Relaxed structures: LaSi2NbO8

Films of LaSi2NbO8 with (100) faces were cut to different thicknesses. Each has the bulk's composition, and bare surfaces. The in-plane lattice was held at the bulk's, and all atoms relaxed.

The (100) surface of LaSi2NbO8 (I-4m2), 7.0 Å film, relaxed in PBE (VASP):
24
Lattice="6.9456 0 0 0 6.0296 0 0 0 19.2085" pbc="T T F"
O 3.473 1.425 6.599
O 0 0.526 6.835
O 2.331 4.801 7.407
O 4.614 4.801 7.407
Si 3.473 6.027 7.532
Nb 3.473 2.944 7.88
La 0 4.571 7.929
Si 0 1.542 8.057
O 1.354 2.516 8.057
O 5.592 2.516 8.057
O 3.473 0.948 8.9
O 0 0.547 9.458
O 3.473 3.562 9.75
O 0 3.963 10.308
Si 3.473 4.556 11.151
O 2.119 5.53 11.151
O 4.827 5.53 11.151
La 3.473 1.556 11.28
Nb 0 5.959 11.328
Si 0 3.012 11.676
O 1.142 1.786 11.802
O 5.804 1.786 11.802
O 3.473 3.541 12.373
O 0 4.44 12.609
